Relaxed structures: Ni3In2Sb2

Films of Ni3In2Sb2 with (001) faces were cut to different thicknesses. Each has the bulk's composition, and bare surfaces. Indices refer to the conventional cell of the ordered crystal (C2/m). The in-plane lattice was held at the bulk's, and all atoms relaxed.

Ni3In2Sb2 (C2/m), relaxed in r2SCAN (VASP):
{"group": "C2/m", "cell": {"a": 12.368, "b": 4.104, "c": 5.08, "beta": 101.76}, "sites": [["In", "4i", 0.0759, 0.5, 0.3018], ["Ni", "2a", 0, 0, 0], ["Ni", "4i", 0.2248, 0, 0.3272], ["Sb", "4i", 0.1685, 0, 0.8039]]}

Ni3In2Sb2 (C2/m), relaxed in PBEsol (VASP):
{"group": "C2/m", "cell": {"a": 12.238, "b": 4.079, "c": 5.074, "beta": 102.56}, "sites": [["In", "4i", 0.0752, 0.5, 0.3013], ["Ni", "2a", 0, 0, 0], ["Ni", "4i", 0.2242, 0, 0.3277], ["Sb", "4i", 0.1676, 0, 0.802]]}

The (001) surface of Ni3In2Sb2 (C2/m), 5.0 Å film, relaxed in r2SCAN (VASP):
7
Lattice="6.5149 0.0089 0 -1.2977 3.893 0 0 0 16.2461" pbc="T T F"
Sb 4.359 3.616 6.534
In 1.526 2.671 7.115
Ni 3.728 1.243 7.307
Ni 1.058 0.353 8.123
Ni 3.606 3.365 8.939
In 5.808 1.936 9.131
Sb 2.975 0.992 9.712

The (001) surface of Ni3In2Sb2 (C2/m), 5.0 Å film, relaxed in PBEsol (VASP):
7
Lattice="6.4498 0 0 -1.2901 3.87 0 0 0 16.2461" pbc="T T F"
Sb 4.321 3.59 6.531
In 1.495 2.648 7.099
Ni 3.688 1.229 7.315
Ni 1.047 0.349 8.123
Ni 3.566 3.339 8.932
In 5.759 1.92 9.147
Sb 2.933 0.978 9.715

The (001) surface of Ni3In2Sb2 (C2/m), 9.9 Å film, relaxed in r2SCAN (VASP):
14
Lattice="6.5149 0.0089 0 -1.2977 3.893 0 0 0 21.1988" pbc="T T F"
In 1.095 2.528 6.639
Ni 3.296 1.099 6.808
Sb 4.074 3.521 7.086
Ni 1.041 0.347 8.006
Sb 3.146 1.049 9.252
In -0.24 2.083 9.479
Ni 3.939 3.476 9.719
Ni 4.453 1.484 11.48
In 2.117 2.868 11.719
Sb 0.028 0.009 11.947
Ni 2.133 0.711 13.192
Sb 4.317 1.439 14.113
Ni 5.096 3.861 14.39
In 0.782 2.423 14.56

The (001) surface of Ni3In2Sb2 (C2/m), 9.9 Å film, relaxed in PBEsol (VASP):
14
Lattice="6.4498 0 0 -1.2901 3.87 0 0 0 21.1988" pbc="T T F"
In 1.046 2.499 6.647
Ni 3.234 1.078 6.796
Sb 4.011 3.487 7.11
Ni 1.02 0.34 8.025
Sb 3.124 1.041 9.24
In -0.193 2.086 9.529
Ni 3.929 3.46 9.725
Ni 4.372 1.457 11.474
In 2.044 2.831 11.669
Sb 0.018 0.006 11.959
Ni 2.121 0.707 13.174
Sb 4.29 1.43 14.089
Ni 5.068 3.839 14.403
In 0.806 2.419 14.552

The (001) surface of Ni3In2Sb2 (C2/m), 14.9 Å film, relaxed in r2SCAN (VASP):
21
Lattice="6.5149 0.0089 0 -1.2977 3.893 0 0 0 26.1515" pbc="T T F"
In 1.143 2.544 6.642
Ni 3.353 1.118 6.767
Sb 4.139 3.542 7.065
Ni 1.094 0.365 8.014
Sb 3.229 1.076 9.204
In -0.169 2.107 9.541
Ni 4.024 3.504 9.695
Ni 4.429 1.477 11.455
In 2.021 2.837 11.571
Sb 5.162 3.883 12.096
Ni 2.116 0.705 13.076
Sb 4.288 1.429 14.056
In 0.914 2.467 14.58
Ni 5.02 3.836 14.697
Ni 5.426 1.809 16.457
In 3.103 3.197 16.61
Sb 1.003 0.334 16.947
Ni 3.139 1.046 18.137
Sb 5.311 1.77 19.087
Ni 0.88 0.293 19.384
In 1.792 2.76 19.51

The (001) surface of Ni3In2Sb2 (C2/m), 14.9 Å film, relaxed in PBEsol (VASP):
21
Lattice="6.4498 0 0 -1.2901 3.87 0 0 0 26.1515" pbc="T T F"
In 1.048 2.5 6.661
Ni 3.239 1.08 6.784
Sb 4.022 3.491 7.099
Ni 1.022 0.341 8.042
Sb 3.142 1.047 9.224
In -0.198 2.084 9.563
Ni 3.947 3.466 9.719
Ni 4.354 1.451 11.459
In 1.976 2.809 11.583
Sb 5.1 3.85 12.093
Ni 2.094 0.698 13.076
Sb 4.248 1.416 14.059
In 0.922 2.458 14.569
Ni 4.995 3.815 14.692
Ni 5.402 1.801 16.432
In 3.097 3.182 16.588
Sb 1.046 0.349 16.928
Ni 3.166 1.056 18.109
Sb 5.326 1.776 19.053
Ni 0.95 0.317 19.367
In 1.85 2.767 19.491
